Relaxed structures: Ti3CoPt2Si3

Biaxial strain was applied to Ti3CoPt2Si3 in the (0001) plane. Positive strain is tensile. Indices refer to the conventional cell of the ordered crystal (P3m1). The atoms and the rest of the lattice relaxed, so that the only stress is the imposed one.

Ti3CoPt2Si3 (P3m1), -2% biaxial strain in the (0001) plane, relaxed in r2SCAN (VASP):
{"group": "P3m1", "cell": {"a": 3.917, "c": 10.822}, "sites": [["Co", "1b", "1/3", "2/3", 0.3222], ["Pt", "1a", 0, 0, 0.9965], ["Pt", "1c", "2/3", "1/3", 0.6792], ["Si", "1a", 0, 0, 0.7633], ["Si", "1b", "1/3", "2/3", 0.0975], ["Si", "1c", "2/3", "1/3", 0.9071], ["Ti", "1a", 0, 0, 0.2436], ["Ti", "1b", "1/3", "2/3", 0.58], ["Ti", "1c", "2/3", "1/3", 0.4106]]}

Ti3CoPt2Si3 (P3m1), -2% biaxial strain in the (0001) plane, relaxed in PBEsol (VASP):
{"group": "P3m1", "cell": {"a": 3.891, "c": 10.783}, "sites": [["Co", "1b", "1/3", "2/3", 0.3226], ["Pt", "1a", 0, 0, 0.9973], ["Pt", "1c", "2/3", "1/3", 0.6781], ["Si", "1a", 0, 0, 0.7626], ["Si", "1b", "1/3", "2/3", 0.0988], ["Si", "1c", "2/3", "1/3", 0.9068], ["Ti", "1a", 0, 0, 0.2444], ["Ti", "1b", "1/3", "2/3", 0.5772], ["Ti", "1c", "2/3", "1/3", 0.4123]]}

Ti3CoPt2Si3 (P3m1), -1% biaxial strain in the (0001) plane, relaxed in r2SCAN (VASP):
{"group": "P3m1", "cell": {"a": 3.957, "c": 10.709}, "sites": [["Co", "1b", "1/3", "2/3", 0.3234], ["Pt", "1a", 0, 0, 0.9962], ["Pt", "1c", "2/3", "1/3", 0.6781], ["Si", "1a", 0, 0, 0.7608], ["Si", "1b", "1/3", "2/3", 0.0969], ["Si", "1c", "2/3", "1/3", 0.9086], ["Ti", "1a", 0, 0, 0.2447], ["Ti", "1b", "1/3", "2/3", 0.5812], ["Ti", "1c", "2/3", "1/3", 0.41]]}

Ti3CoPt2Si3 (P3m1), -1% biaxial strain in the (0001) plane, relaxed in PBEsol (VASP):
{"group": "P3m1", "cell": {"a": 3.931, "c": 10.673}, "sites": [["Co", "1b", "1/3", "2/3", 0.3233], ["Pt", "1a", 0, 0, 0.9969], ["Pt", "1c", "2/3", "1/3", 0.6775], ["Si", "1a", 0, 0, 0.7601], ["Si", "1b", "1/3", "2/3", 0.098], ["Si", "1c", "2/3", "1/3", 0.9084], ["Ti", "1a", 0, 0, 0.2455], ["Ti", "1b", "1/3", "2/3", 0.5785], ["Ti", "1c", "2/3", "1/3", 0.4117]]}

Ti3CoPt2Si3 (P3m1), +1% biaxial strain in the (0001) plane, relaxed in r2SCAN (VASP):
{"group": "P3m1", "cell": {"a": 4.037, "c": 10.492}, "sites": [["Co", "1b", "1/3", "2/3", 0.3261], ["Pt", "1a", 0, 0, 0.996], ["Pt", "1c", "2/3", "1/3", 0.6756], ["Si", "1a", 0, 0, 0.7558], ["Si", "1b", "1/3", "2/3", 0.0963], ["Si", "1c", "2/3", "1/3", 0.9114], ["Ti", "1a", 0, 0, 0.2472], ["Ti", "1b", "1/3", "2/3", 0.5826], ["Ti", "1c", "2/3", "1/3", 0.409]]}

Ti3CoPt2Si3 (P3m1), +1% biaxial strain in the (0001) plane, relaxed in PBEsol (VASP):
{"group": "P3m1", "cell": {"a": 4.01, "c": 10.453}, "sites": [["Co", "1b", "1/3", "2/3", 0.3256], ["Pt", "1a", 0, 0, 0.9965], ["Pt", "1c", "2/3", "1/3", 0.6756], ["Si", "1a", 0, 0, 0.755], ["Si", "1b", "1/3", "2/3", 0.0969], ["Si", "1c", "2/3", "1/3", 0.9117], ["Ti", "1a", 0, 0, 0.248], ["Ti", "1b", "1/3", "2/3", 0.5805], ["Ti", "1c", "2/3", "1/3", 0.4102]]}

Ti3CoPt2Si3 (P3m1), +2% biaxial strain in the (0001) plane, relaxed in r2SCAN (VASP):
{"group": "P3m1", "cell": {"a": 4.077, "c": 10.391}, "sites": [["Co", "1b", "1/3", "2/3", 0.3274], ["Pt", "1a", 0, 0, 0.9959], ["Pt", "1c", "2/3", "1/3", 0.6744], ["Si", "1a", 0, 0, 0.7533], ["Si", "1b", "1/3", "2/3", 0.0963], ["Si", "1c", "2/3", "1/3", 0.9127], ["Ti", "1a", 0, 0, 0.2485], ["Ti", "1b", "1/3", "2/3", 0.5828], ["Ti", "1c", "2/3", "1/3", 0.4086]]}

Ti3CoPt2Si3 (P3m1), +2% biaxial strain in the (0001) plane, relaxed in PBEsol (VASP):
{"group": "P3m1", "cell": {"a": 4.05, "c": 10.345}, "sites": [["Co", "1b", "1/3", "2/3", 0.3271], ["Pt", "1a", 0, 0, 0.9964], ["Pt", "1c", "2/3", "1/3", 0.6744], ["Si", "1a", 0, 0, 0.7523], ["Si", "1b", "1/3", "2/3", 0.0966], ["Si", "1c", "2/3", "1/3", 0.9132], ["Ti", "1a", 0, 0, 0.2495], ["Ti", "1b", "1/3", "2/3", 0.581], ["Ti", "1c", "2/3", "1/3", 0.4095]]}

Ti3CoPt2Si3 (P3m1), +2% biaxial strain in the (0001) plane, other dimensions held, relaxed in r2SCAN (VASP):
{"group": "P3m1", "cell": {"a": 4.077, "c": 10.597}, "sites": [["Co", "1b", "1/3", "2/3", 0.3258], ["Pt", "1a", 0, 0, 0.9957], ["Pt", "1c", "2/3", "1/3", 0.6758], ["Si", "1a", 0, 0, 0.7552], ["Si", "1b", "1/3", "2/3", 0.0963], ["Si", "1c", "2/3", "1/3", 0.9116], ["Ti", "1a", 0, 0, 0.2466], ["Ti", "1b", "1/3", "2/3", 0.5846], ["Ti", "1c", "2/3", "1/3", 0.4085]]}

Ti3CoPt2Si3 (P3m1), +2% biaxial strain in the (0001) plane, other dimensions held, relaxed in PBEsol (VASP):
{"group": "P3m1", "cell": {"a": 4.05, "c": 10.561}, "sites": [["Co", "1b", "1/3", "2/3", 0.3254], ["Pt", "1a", 0, 0, 0.9962], ["Pt", "1c", "2/3", "1/3", 0.6758], ["Si", "1a", 0, 0, 0.7544], ["Si", "1b", "1/3", "2/3", 0.0966], ["Si", "1c", "2/3", "1/3", 0.9119], ["Ti", "1a", 0, 0, 0.2473], ["Ti", "1b", "1/3", "2/3", 0.5826], ["Ti", "1c", "2/3", "1/3", 0.4098]]}
